Relaxed structures: TaMo2N3

Hydrostatic pressure was applied to TaMo2N3. The atoms and the lattice relaxed at each pressure.

TaMo2N3 (P-3m1), unstable to distortion according to a learned potential, relaxed in r2SCAN (VASP):
{"group": "P-3m1", "cell": {"a": 3.12, "c": 7.384}, "sites": [["Mo", "2d", "1/3", "2/3", 0.3239], ["N", "1b", 0, 0, 0.5], ["N", "2d", "1/3", "2/3", 0.8411], ["Ta", "1a", 0, 0, 0]]}

TaMo2N3 (P-3m1), at 3 GPa, relaxed in r2SCAN (VASP):
{"group": "P-3m1", "cell": {"a": 3.112, "c": 7.357}, "sites": [["Mo", "2d", "1/3", "2/3", 0.3242], ["N", "1b", 0, 0, 0.5], ["N", "2d", "1/3", "2/3", 0.8407], ["Ta", "1a", 0, 0, 0]]}

TaMo2N3 (P-3m1), at 3 GPa, relaxed in PBEsol (VASP):
{"group": "P-3m1", "cell": {"a": 3.088, "c": 7.303}, "sites": [["Mo", "2d", "1/3", "2/3", 0.3264], ["N", "1b", 0, 0, 0.5], ["N", "2d", "1/3", "2/3", 0.8371], ["Ta", "1a", 0, 0, 0]]}

TaMo2N3 (P-3m1), at 6 GPa, relaxed in r2SCAN (VASP):
{"group": "P-3m1", "cell": {"a": 3.104, "c": 7.331}, "sites": [["Mo", "2d", "1/3", "2/3", 0.3246], ["N", "1b", 0, 0, 0.5], ["N", "2d", "1/3", "2/3", 0.8404], ["Ta", "1a", 0, 0, 0]]}

TaMo2N3 (P-3m1), at 6 GPa, relaxed in PBEsol (VASP):
{"group": "P-3m1", "cell": {"a": 3.081, "c": 7.277}, "sites": [["Mo", "2d", "1/3", "2/3", 0.3268], ["N", "1b", 0, 0, 0.5], ["N", "2d", "1/3", "2/3", 0.8368], ["Ta", "1a", 0, 0, 0]]}

TaMo2N3 (P-3m1), at 9 GPa, relaxed in r2SCAN (VASP):
{"group": "P-3m1", "cell": {"a": 3.097, "c": 7.306}, "sites": [["Mo", "2d", "1/3", "2/3", 0.3249], ["N", "1b", 0, 0, 0.5], ["N", "2d", "1/3", "2/3", 0.84], ["Ta", "1a", 0, 0, 0]]}

TaMo2N3 (P-3m1), at 9 GPa, relaxed in PBEsol (VASP):
{"group": "P-3m1", "cell": {"a": 3.073, "c": 7.256}, "sites": [["Mo", "2d", "1/3", "2/3", 0.327], ["N", "1b", 0, 0, 0.5], ["N", "2d", "1/3", "2/3", 0.8365], ["Ta", "1a", 0, 0, 0]]}
